Relaxed structures: InAlCl6

In InAlCl6, every Al atom was replaced by Sc or Ga. Each began in the structure of InAlCl6, and the atoms and the lattice relaxed within its symmetry.

InAlCl6 (C2), relaxed in vdW-DF2 (VASP):
{"group": "C2", "cell": {"a": 6.377, "b": 11.032, "c": 6.273, "beta": 109.67}, "sites": [["Al", "2a", 0, 0.6667, 0], ["Cl", "4c", 0.2219, 0.8207, 0.2404], ["Cl", "4c", 0.2269, 0.6635, 0.7675], ["Cl", "4c", 0.2356, 0.5171, 0.2378], ["In", "2a", 0, 0.9994, 0]]}

InAlCl6 (C2), relaxed in LDA (GPAW):
{"group": "C2", "cell": {"a": 6.097, "b": 10.551, "c": 5.996, "beta": 109.36}, "sites": [["Al", "2a", 0, 0.6668, 0], ["Cl", "4c", 0.2253, 0.822, 0.2438], ["Cl", "4c", 0.2298, 0.6641, 0.7621], ["Cl", "4c", 0.2366, 0.5149, 0.2416], ["In", "2a", 0, 0.9997, 0]]}

InScCl6 (C2), relaxed in rev-vdW-DF2 (VASP):
{"group": "C2", "cell": {"a": 6.399, "b": 11.06, "c": 6.27, "beta": 109.65}, "sites": [["Cl", "4c", 0.226, 0.8307, 0.2469], ["Cl", "4c", 0.241, 0.6595, 0.7587], ["Cl", "4c", 0.2489, 0.0106, 0.7577], ["In", "2a", 0, 0.9998, 0], ["Sc", "2a", 0, 0.6671, 0]]}

InScCl6 (C2), relaxed in r2SCAN+D3(BJ) (VASP):
{"group": "C2", "cell": {"a": 6.396, "b": 11.055, "c": 6.274, "beta": 109.59}, "sites": [["Cl", "4c", 0.2237, 0.8317, 0.245], ["Cl", "4c", 0.2421, 0.6582, 0.76], ["Cl", "4c", 0.2473, 0.011, 0.7595], ["In", "2a", 0, 0.9998, 0], ["Sc", "2a", 0, 0.6671, 0]]}

InScCl6 (C2), relaxed in LDA (GPAW):
{"group": "C2", "cell": {"a": 6.266, "b": 10.822, "c": 6.067, "beta": 109.83}, "sites": [["Cl", "4c", 0.2279, 0.8308, 0.2524], ["Cl", "4c", 0.2401, 0.66, 0.7537], ["Cl", "4c", 0.2477, 0.0101, 0.7528], ["In", "2a", 0, 0.9998, 0], ["Sc", "2a", 0, 0.667, 0]]}

InGaCl6 (C2), relaxed in rev-vdW-DF2 (VASP):
{"group": "C2", "cell": {"a": 6.25, "b": 10.823, "c": 6.196, "beta": 109.24}, "sites": [["Cl", "4c", 0.2259, 0.8245, 0.2422], ["Cl", "4c", 0.2338, 0.6632, 0.7636], ["Cl", "4c", 0.2396, 0.5134, 0.24], ["Ga", "2a", 0, 0.6668, 0], ["In", "2a", 0, 0.9996, 0]]}

InGaCl6 (C2), relaxed in r2SCAN+D3(BJ) (VASP):
{"group": "C2", "cell": {"a": 6.227, "b": 10.78, "c": 6.209, "beta": 109.15}, "sites": [["Cl", "4c", 0.2232, 0.8244, 0.2393], ["Cl", "4c", 0.2335, 0.6622, 0.766], ["Cl", "4c", 0.2398, 0.5144, 0.2373], ["Ga", "2a", 0, 0.6668, 0], ["In", "2a", 0, 0.9996, 0]]}

InGaCl6 (C2), relaxed in vdW-DF2 (VASP):
{"group": "C2", "cell": {"a": 6.435, "b": 11.137, "c": 6.306, "beta": 109.56}, "sites": [["Cl", "4c", 0.225, 0.8249, 0.2443], ["Cl", "4c", 0.2332, 0.6625, 0.7629], ["Cl", "4c", 0.2415, 0.5138, 0.2412], ["Ga", "2a", 0, 0.6668, 0], ["In", "2a", 0, 0.9994, 0]]}

InGaCl6 (C2), relaxed in LDA (GPAW):
{"group": "C2", "cell": {"a": 6.13, "b": 10.607, "c": 6.007, "beta": 109.35}, "sites": [["Cl", "4c", 0.2277, 0.8249, 0.2469], ["Cl", "4c", 0.2341, 0.6636, 0.7588], ["Cl", "4c", 0.2407, 0.5126, 0.2445], ["Ga", "2a", 0, 0.6669, 0], ["In", "2a", 0, 0.9997, 0]]}

InGaCl6 (C2), held on the lattice of InAlCl6, relaxed in HSE06+D3 (VASP):
{"group": "C2", "cell": {"a": 6.225, "b": 10.777, "c": 6.389, "beta": 108.68}, "sites": [["Cl", "4c", 0.2192, 0.8246, 0.2314], ["Cl", "4c", 0.2343, 0.6608, 0.7722], ["Cl", "4c", 0.2392, 0.5155, 0.2298], ["Ga", "2a", 0, 0.6669, 0], ["In", "2a", 0, 0.9999, 0]]}

InGaCl6 (C2), held on the lattice of InAlCl6, relaxed in rev-vdW-DF2 (VASP):
{"group": "C2", "cell": {"a": 6.212, "b": 10.755, "c": 6.174, "beta": 109.3}, "sites": [["Cl", "4c", 0.2288, 0.8244, 0.2436], ["Cl", "4c", 0.234, 0.6643, 0.7624], ["Cl", "4c", 0.2395, 0.5124, 0.2414], ["Ga", "2a", 0, 0.6668, 0], ["In", "2a", 0, 0.9996, 0]]}

InGaCl6 (C2), held on the lattice of InAlCl6, relaxed in r2SCAN+D3(BJ) (VASP):
{"group": "C2", "cell": {"a": 6.191, "b": 10.716, "c": 6.185, "beta": 109.15}, "sites": [["Cl", "4c", 0.2258, 0.8244, 0.2407], ["Cl", "4c", 0.2339, 0.6632, 0.7648], ["Cl", "4c", 0.2394, 0.5134, 0.2386], ["Ga", "2a", 0, 0.6668, 0], ["In", "2a", 0, 0.9996, 0]]}

InGaCl6 (C2), held on the lattice of InAlCl6, relaxed in LDA (GPAW):
{"group": "C2", "cell": {"a": 6.097, "b": 10.551, "c": 5.996, "beta": 109.36}, "sites": [["Cl", "4c", 0.2304, 0.8249, 0.2478], ["Cl", "4c", 0.2345, 0.6645, 0.758], ["Cl", "4c", 0.2403, 0.5116, 0.2454], ["Ga", "2a", 0, 0.6668, 0], ["In", "2a", 0, 0.9997, 0]]}
